Crystal record: Ho3Sc3MnP4 (P63mc)

The starting structure is that of Na3Sr3AlP4 (P63mc), with Sr replaced by Ho, Al replaced by Mn, and Na replaced by Sc.

VASP relaxed the atoms and the lattice in PBE, with PBE PAW potentials (P, Sc_sv, Mn_pv, Ho_3), a 520 eV cutoff, Gaussian smearing of 0.1 eV and 4×4×4 k-points along the computed cell's own vectors. The spins are collinear and spin–orbit coupling is left out, so no moment has an orbital part. An atom's moment is the part within a sphere round it, so the atoms' moments needn't add up to the cell's. In a test, such moments on V to Ni lay typically 0.2 to 0.4 μB from measured ordered moments. In a test, a search of spin orders like the one below ended with antiparallel spins for three in four known antiferromagnets, and with parallel ones for seven in eight ferromagnets.

Computing times, on virtual CPUs of a shared server
Method | k-points | Work | Runs | Total CPU time
PBE (VASP) | 4×4×4 | 1 cell of 22 atoms, relaxed | 4 | 2.8 h
A total includes any relaxation, mostly from another method's geometry, and further runs for band edges, spin states, other properties or references, whose cells and meshes can differ.

The 4f electrons of Ho are frozen in the core, as in Ho³⁺, so no computed moment includes theirs. By Hund's rules the free ion has 10 μB, from spin and orbit together, and a crystal's field can lower that. The PBE formation energy is against the pure elements, each relaxed by the same method, and has no fitted corrections. In a test on known compounds, such values lay typically 0.05 eV per atom from measured enthalpies, and over 0.18 in one case of ten. It doesn't show whether the crystal is stable against other compounds.

The crystal is hexagonal (P63mc). Its 22-atom cell in extended XYZ format, in Å:
22
Lattice="8.6888 0 0 -4.3444 7.5247 0 0 0 6.5956" pbc="T T T"
P 0 5.016 1.442
P 6.217 1.427 1.849
P 0 2.855 5.147
P 1.872 6.097 5.147
P 4.344 2.508 4.74
P 2.472 1.427 1.849
P 4.344 4.67 1.849
P -1.872 6.097 5.147
Sc 7.036 0.954 4.424
Sc 0 1.909 1.126
Sc 2.691 6.57 1.126
Sc 1.653 0.954 4.424
Sc 4.344 5.616 4.424
Sc -2.691 6.57 1.126
Mn 4.344 2.508 2.484
Mn 0 5.016 5.782
Ho 2.476 3.587 6.552
Ho 6.213 3.587 6.552
Ho 4.344 0.35 6.552
Ho 0 7.174 3.255
Ho -1.869 3.938 3.255
Ho 1.869 3.938 3.255

Spin moments in μB, without the 4f electrons of Ho, in the same order of atoms:
PBE: 0.00 0.00 0.00 0.00 0.00 0.00 0.00 0.00 −0.09 −0.09 −0.09 −0.09 −0.09 −0.09 1.53 1.53 −0.10 −0.10 −0.10 −0.10 −0.10 −0.10

Property | Method and value
Net spin moment of the 22-atom cell, without the 4f electrons of Ho | PBE gives 1.56 μB
Formation energy | PBE gives −1.021 eV/atom
Volume | PBE gives 19.60 Å³ per atom

In PBE the state given has parallel spins, and no gap or one of under 0.1 eV. Its spins started with sizes of 4 μB on Mn. The crystal was first relaxed from a start with parallel spins, and one other pattern of signs was then tried at that geometry. The first state is the one given. The other had antiparallel spins that cancel, and lay 35 meV per atom of Mn above it. An order that wasn't tried may lie lower. The relaxation kept the symmetry of the atoms and their starting spins. Any distortions of under 0.02 Å were then averaged out.